Relaxed structures: Ir3NiCu2

In Ir3NiCu2, every Ni atom was replaced by Al, Ru, Pd or Pt. Each began in the structure of Ir3NiCu2, and the atoms and the lattice relaxed within its symmetry.

Ir3NiCu2 (P4mm), relaxed in BEEF-vdW (VASP):
{"group": "P4mm", "cell": {"a": 2.718, "c": 10.848}, "sites": [["Cu", "1a", 0, 0, 0.3254], ["Cu", "1b", 0.5, 0.5, 0.1689], ["Ir", "1a", 0, 0, 0.6708], ["Ir", "1a", 0, 0, 0.9982], ["Ir", "1b", 0.5, 0.5, 0.4983], ["Ni", "1b", 0.5, 0.5, 0.8384]]}

Ir3AlCu2 (P4mm), relaxed in PBEsol (VASP):
{"group": "P4mm", "cell": {"a": 2.742, "c": 10.465}, "sites": [["Al", "1b", 0.5, 0.5, 0.8429], ["Cu", "1a", 0, 0, 0.3213], ["Cu", "1b", 0.5, 0.5, 0.1743], ["Ir", "1a", 0, 0, 0.0063], ["Ir", "1a", 0, 0, 0.666], ["Ir", "1b", 0.5, 0.5, 0.4891]]}

Ir3AlCu2 (P4mm), relaxed in BEEF-vdW (VASP):
{"group": "P4mm", "cell": {"a": 2.783, "c": 10.649}, "sites": [["Al", "1b", 0.5, 0.5, 0.842], ["Cu", "1a", 0, 0, 0.3232], ["Cu", "1b", 0.5, 0.5, 0.1719], ["Ir", "1a", 0, 0, 0.0014], ["Ir", "1a", 0, 0, 0.6691], ["Ir", "1b", 0.5, 0.5, 0.4924]]}

Ir3RuCu2 (P4mm), relaxed in PBEsol (VASP):
{"group": "P4mm", "cell": {"a": 2.694, "c": 10.841}, "sites": [["Cu", "1a", 0, 0, 0.3229], ["Cu", "1b", 0.5, 0.5, 0.1759], ["Ir", "1a", 0, 0, 0.0085], ["Ir", "1a", 0, 0, 0.6624], ["Ir", "1b", 0.5, 0.5, 0.4888], ["Ru", "1b", 0.5, 0.5, 0.8415]]}

Ir3RuCu2 (P4mm), relaxed in BEEF-vdW (VASP):
{"group": "P4mm", "cell": {"a": 2.731, "c": 11.085}, "sites": [["Cu", "1a", 0, 0, 0.3246], ["Cu", "1b", 0.5, 0.5, 0.1742], ["Ir", "1a", 0, 0, 0.006], ["Ir", "1a", 0, 0, 0.663], ["Ir", "1b", 0.5, 0.5, 0.4913], ["Ru", "1b", 0.5, 0.5, 0.8408]]}

Ir3PdCu2 (P4mm), relaxed in PBEsol (VASP):
{"group": "P4mm", "cell": {"a": 2.704, "c": 10.923}, "sites": [["Cu", "1a", 0, 0, 0.3237], ["Cu", "1b", 0.5, 0.5, 0.1771], ["Ir", "1a", 0, 0, 0.0158], ["Ir", "1a", 0, 0, 0.656], ["Ir", "1b", 0.5, 0.5, 0.4892], ["Pd", "1b", 0.5, 0.5, 0.8382]]}

Ir3PdCu2 (P4mm), relaxed in BEEF-vdW (VASP):
{"group": "P4mm", "cell": {"a": 2.746, "c": 11.197}, "sites": [["Cu", "1a", 0, 0, 0.3254], ["Cu", "1b", 0.5, 0.5, 0.1763], ["Ir", "1a", 0, 0, 0.015], ["Ir", "1a", 0, 0, 0.655], ["Ir", "1b", 0.5, 0.5, 0.491], ["Pd", "1b", 0.5, 0.5, 0.8373]]}

Ir3PtCu2 (P4mm), relaxed in PBEsol (VASP):
{"group": "P4mm", "cell": {"a": 2.717, "c": 10.889}, "sites": [["Cu", "1a", 0, 0, 0.3233], ["Cu", "1b", 0.5, 0.5, 0.1781], ["Ir", "1a", 0, 0, 0.0169], ["Ir", "1a", 0, 0, 0.6557], ["Ir", "1b", 0.5, 0.5, 0.4878], ["Pt", "1b", 0.5, 0.5, 0.8382]]}

Ir3PtCu2 (P4mm), relaxed in BEEF-vdW (VASP):
{"group": "P4mm", "cell": {"a": 2.757, "c": 11.144}, "sites": [["Cu", "1a", 0, 0, 0.325], ["Cu", "1b", 0.5, 0.5, 0.1768], ["Ir", "1a", 0, 0, 0.0152], ["Ir", "1a", 0, 0, 0.6556], ["Ir", "1b", 0.5, 0.5, 0.4901], ["Pt", "1b", 0.5, 0.5, 0.8373]]}

Ir3RuCu2 (P4mm), held on the lattice of Ir3NiCu2, relaxed in r2SCAN (VASP):
{"group": "P4mm", "cell": {"a": 2.698, "c": 10.58}, "sites": [["Cu", "1a", 0, 0, 0.3199], ["Cu", "1b", 0.5, 0.5, 0.1788], ["Ir", "1a", 0, 0, 0.0124], ["Ir", "1a", 0, 0, 0.6612], ["Ir", "1b", 0.5, 0.5, 0.4849], ["Ru", "1b", 0.5, 0.5, 0.8428]]}

Ir3RuCu2 (P4mm), held on the lattice of Ir3NiCu2, relaxed in PBEsol (VASP):
{"group": "P4mm", "cell": {"a": 2.679, "c": 10.594}, "sites": [["Cu", "1a", 0, 0, 0.3206], ["Cu", "1b", 0.5, 0.5, 0.1781], ["Ir", "1a", 0, 0, 0.0116], ["Ir", "1a", 0, 0, 0.6618], ["Ir", "1b", 0.5, 0.5, 0.4858], ["Ru", "1b", 0.5, 0.5, 0.8422]]}

Ir3RuCu2 (P4mm), held on the lattice of Ir3NiCu2, relaxed in BEEF-vdW (VASP):
{"group": "P4mm", "cell": {"a": 2.718, "c": 10.848}, "sites": [["Cu", "1a", 0, 0, 0.3224], ["Cu", "1b", 0.5, 0.5, 0.1764], ["Ir", "1a", 0, 0, 0.0091], ["Ir", "1a", 0, 0, 0.6623], ["Ir", "1b", 0.5, 0.5, 0.4883], ["Ru", "1b", 0.5, 0.5, 0.8415]]}
